Relaxed structures: LiGaS2

Films of LiGaS2 were cut with (010), (100) or (110) faces. Each has the bulk's composition, and bare surfaces. The in-plane lattice was held at the bulk's, and all atoms relaxed.

The (100) surface of LiGaS2 (Pna21), 9.8 Å film, relaxed in PBEsol (GPAW):
24
Lattice="7.8942 0 0 0 6.2447 0 0 0 20.7614" pbc="T T F"
S 2.923 2.929 6.298
S 7.007 3.193 6.612
Li 3.028 5.228 6.645
Ga 7.008 5.298 7.258
S 1.044 0.107 7.52
Ga 1.145 2.484 7.506
Li 4.853 2.495 7.573
S 5.038 0.026 7.73
S 1.031 3.12 9.764
Li 1.027 5.558 9.849
S 4.874 3.272 9.895
Ga 4.938 5.578 9.958
Ga 2.956 2.456 10.803
S 3.02 0.15 10.866
Li 6.868 2.435 10.913
S 6.863 6.243 10.998
S 2.856 3.148 13.031
S 6.85 3.229 13.242
Li 3.041 5.617 13.189
Ga 6.749 5.606 13.255
Ga 0.887 2.176 13.503
S 0.887 0.07 14.149
Li 4.866 2.106 14.116
S 4.971 6.052 14.464

The (110) surface of LiGaS2 (Pna21), 10.1 Å film, relaxed in PBEsol (GPAW):
32
Lattice="6.2447 0 0 0 10.2546 0 0 0 22.7122" pbc="T T F"
S 2.954 4.383 6.282
Li 5.221 4.544 6.549
S 6.217 8.464 7.426
Li 2.391 8.507 7.607
S 3.236 0.51 7.829
Ga 5.349 0.036 8.328
Ga 2.469 4.872 8.339
S 0.116 4.996 8.594
Ga 5.533 7.022 9.138
S 3.244 6.95 9.165
S 0.128 1.428 9.72
Ga 2.462 1.379 9.816
S 3.061 3.531 10.187
Li 5.461 3.628 10.351
S 0.01 7.945 11.146
Li 2.448 7.957 11.144
S 3.132 0.032 11.566
Li 5.571 0.02 11.568
Li 2.339 4.348 12.361
S 6.183 4.445 12.525
Ga 5.585 6.597 12.896
S 3.251 6.548 12.993
S 0.121 1.027 13.547
Ga 2.41 0.954 13.574
S 3.239 2.98 14.118
Ga 5.591 3.105 14.374
Ga 2.226 7.941 14.385
S 0.114 7.467 14.883
Li 5.513 9.724 15.105
S 3.095 9.767 15.287
Li 2.099 3.433 16.163
S 6.077 3.594 16.43
